Relaxed structures: Li2PbGeS4

Films of Li2PbGeS4 with (100) faces were cut to different thicknesses. Each has the bulk's composition, and bare surfaces. Indices refer to the conventional cell of the ordered crystal (I-42m). The in-plane lattice was held at the bulk's, and all atoms relaxed.

The (100) surface of Li2PbGeS4 (I-42m), 6.5 Å film, relaxed in r2SCAN (VASP):
16
Lattice="6.5174 0 0 0 7.863 0 0 0 18.8257" pbc="T T F"
S 4.323 1.548 6.39
S 2.194 6.315 6.39
Ge 3.259 0 7.507
Pb 3.259 3.931 7.821
Li 6.031 1.579 8.051
Li 0.487 6.284 8.051
S 1.788 1.143 8.834
S 4.73 6.72 8.834
S 5.046 2.788 9.992
S 1.471 5.075 9.992
Li 2.772 2.353 10.775
Li 3.746 5.51 10.775
Pb 0 0 11.004
Ge 0 3.931 11.318
S 1.064 2.384 12.436
S 5.453 5.479 12.436

The (100) surface of Li2PbGeS4 (I-42m), 6.5 Å film, relaxed in PBEsol (VASP):
16
Lattice="6.4983 0 0 0 7.6693 0 0 0 18.8257" pbc="T T F"
S 4.32 1.546 6.364
S 2.178 6.123 6.364
Ge 3.249 0 7.485
Pb 3.249 3.835 7.846
Li 5.986 1.53 8.052
Li 0.512 6.14 8.052
S 1.778 1.153 8.802
S 4.721 6.516 8.802
S 5.027 2.681 10.023
S 1.471 4.988 10.023
Li 2.737 2.305 10.773
Li 3.761 5.364 10.773
Pb 0 0 10.98
Ge 0 3.835 11.341
S 1.071 2.289 12.462
S 5.428 5.381 12.462

The (100) surface of Li2PbGeS4 (I-42m), 9.7 Å film, relaxed in r2SCAN (VASP):
24
Lattice="6.5174 0 0 0 7.863 0 0 0 22.0749" pbc="T T F"
S 4.323 1.534 6.401
S 2.195 6.329 6.401
Ge 3.259 0 7.545
Li 6.181 1.564 7.89
Pb 3.259 3.931 7.911
Li 0.336 6.299 7.89
S 1.86 1.169 8.908
S 4.657 6.694 8.908
S 5.197 2.654 9.803
S 1.32 5.209 9.803
Pb 0 0 11.037
Li 3.259 1.831 11.037
Ge 0 3.931 11.037
Li 3.259 6.032 11.037
S 1.32 2.654 12.272
S 5.197 5.209 12.272
S 4.657 1.169 13.167
S 1.86 6.694 13.167
Li 0.336 1.564 14.185
Pb 3.259 3.931 14.164
Li 6.181 6.299 14.185
Ge 3.259 0 14.529
S 2.195 1.534 15.674
S 4.323 6.329 15.674

The (100) surface of Li2PbGeS4 (I-42m), 9.7 Å film, relaxed in PBEsol (VASP):
24
Lattice="6.4983 0 0 0 7.6693 0 0 0 22.0749" pbc="T T F"
S 4.312 1.533 6.394
S 2.187 6.137 6.394
Ge 3.249 0 7.548
Li 6.169 1.539 7.874
Pb 3.249 3.835 7.949
Li 0.329 6.131 7.874
S 1.849 1.167 8.911
S 4.649 6.503 8.911
S 5.18 2.549 9.804
S 1.318 5.12 9.804
Pb 0 0 11.037
Li 3.249 1.773 11.037
Ge 0 3.835 11.037
Li 3.249 5.896 11.037
S 1.318 2.549 12.271
S 5.18 5.12 12.271
S 4.649 1.167 13.164
S 1.849 6.503 13.164
Pb 3.249 3.835 14.126
Li 0.329 1.539 14.201
Li 6.169 6.131 14.201
Ge 3.249 0 14.527
S 2.187 1.533 15.681
S 4.312 6.137 15.681

The (100) surface of Li2PbGeS4 (I-42m), 13.0 Å film, relaxed in r2SCAN (VASP):
32
Lattice="6.5174 0 0 0 7.863 0 0 0 25.3241" pbc="T T F"
S 4.317 1.529 6.402
S 2.2 6.334 6.402
Ge 3.259 0 7.554
Li 6.155 1.553 7.915
Pb 3.259 3.931 7.876
Li 0.362 6.31 7.915
S 1.835 1.155 8.907
S 4.682 6.708 8.907
S 5.176 2.695 9.796
S 1.342 5.167 9.796
Li 3.162 1.904 10.951
Li 3.356 5.959 10.951
Pb 0 0 11.099
Ge 0 3.931 11.053
S 1.244 2.625 12.333
S 5.274 5.238 12.333
S 4.502 1.306 12.991
S 2.015 6.557 12.991
Pb 3.259 3.931 14.226
Ge 3.259 0 14.271
Li 6.42 2.027 14.373
Li 0.097 5.836 14.373
S 1.917 1.236 15.528
S 4.6 6.627 15.528
S 5.094 2.777 16.417
S 1.424 5.086 16.417
Pb 0 0 17.448
Li 2.897 2.378 17.409
Li 3.621 5.485 17.409
Ge 0 3.931 17.77
S 1.059 2.402 18.922
S 5.459 5.461 18.922

The (100) surface of Li2PbGeS4 (I-42m), 13.0 Å film, relaxed in PBEsol (VASP):
32
Lattice="6.4983 0 0 0 7.6693 0 0 0 25.3241" pbc="T T F"
S 4.306 1.529 6.398
S 2.193 6.141 6.398
Ge 3.249 0 7.56
Li 6.144 1.534 7.898
Pb 3.249 3.835 7.929
Li 0.355 6.135 7.898
S 1.825 1.161 8.909
S 4.673 6.509 8.909
S 5.166 2.581 9.811
S 1.332 5.089 9.811
Li 3.141 1.855 10.967
Li 3.357 5.814 10.967
Pb 0 0 11.082
Ge 0 3.835 11.068
S 1.253 2.538 12.353
S 5.245 5.131 12.353
S 4.502 1.297 12.972
S 1.996 6.373 12.972
Pb 3.249 3.835 14.242
Ge 3.249 0 14.257
Li 6.39 1.98 14.357
Li 0.108 5.69 14.357
S 1.917 1.254 15.513
S 4.581 6.415 15.513
S 5.074 2.674 16.415
S 1.424 4.995 16.415
Pb 0 0 17.395
Li 2.894 2.3 17.426
Li 3.604 5.369 17.426
Ge 0 3.835 17.764
S 1.057 2.306 18.926
S 5.442 5.363 18.926

The (100) surface of Li2PbGeS4 (I-42m), 16.2 Å film, relaxed in r2SCAN (VASP):
40
Lattice="6.5174 0 0 0 7.863 0 0 0 28.5733" pbc="T T F"
S 4.313 1.536 6.383
S 2.205 6.327 6.383
Ge 3.259 0 7.531
Li 6.155 1.559 7.886
Pb 3.259 3.931 7.875
Li 0.362 6.303 7.886
S 1.836 1.158 8.883
S 4.681 6.705 8.883
S 5.189 2.684 9.786
S 1.329 5.179 9.786
Li 3.175 1.899 10.947
Li 3.343 5.964 10.947
Pb 0 0 11.051
Ge 0 3.931 11.05
S 1.278 2.638 12.311
S 5.239 5.225 12.311
S 4.521 1.274 12.986
S 1.997 6.589 12.986
Ge 3.259 0 14.287
Li 0 1.922 14.287
Pb 3.259 3.931 14.287
Li 0 5.941 14.287
S 1.997 1.274 15.587
S 4.521 6.589 15.587
S 5.239 2.638 16.262
S 1.278 5.225 16.262
Pb 0 0 17.523
Ge 0 3.931 17.523
Li 3.343 1.899 17.626
Li 3.175 5.964 17.626
S 1.329 2.684 18.787
S 5.189 5.179 18.787
S 4.681 1.158 19.691
S 1.836 6.705 19.691
Li 0.362 1.559 20.687
Pb 3.259 3.931 20.698
Li 6.155 6.303 20.687
Ge 3.259 0 21.042
S 2.205 1.536 22.191
S 4.313 6.327 22.191

The (100) surface of Li2PbGeS4 (I-42m), 16.2 Å film, relaxed in PBEsol (VASP):
40
Lattice="6.4983 0 0 0 7.6693 0 0 0 28.5733" pbc="T T F"
S 4.301 1.536 6.395
S 2.197 6.134 6.395
Ge 3.249 0 7.553
Li 6.148 1.54 7.885
Pb 3.249 3.835 7.941
Li 0.35 6.13 7.885
S 1.827 1.16 8.902
S 4.671 6.51 8.902
S 5.18 2.572 9.812
S 1.319 5.097 9.812
Li 3.166 1.831 10.967
Li 3.332 5.838 10.967
Pb 0 0 11.06
Ge 0 3.835 11.077
S 1.291 2.546 12.335
S 5.207 5.123 12.335
S 4.515 1.27 12.98
S 1.984 6.399 12.98
Ge 3.249 0 14.287
Li 0 1.879 14.287
Pb 3.249 3.835 14.287
Li 0 5.79 14.287
S 1.984 1.27 15.593
S 4.515 6.399 15.593
S 5.207 2.546 16.239
S 1.291 5.123 16.239
Pb 0 0 17.513
Ge 0 3.835 17.496
Li 3.332 1.831 17.606
Li 3.166 5.838 17.606
S 1.319 2.572 18.761
S 5.18 5.097 18.761
S 4.671 1.16 19.672
S 1.827 6.51 19.672
Pb 3.249 3.835 20.632
Li 0.35 1.54 20.688
Li 6.148 6.13 20.688
Ge 3.249 0 21.02
S 2.197 1.536 22.179
S 4.301 6.134 22.179
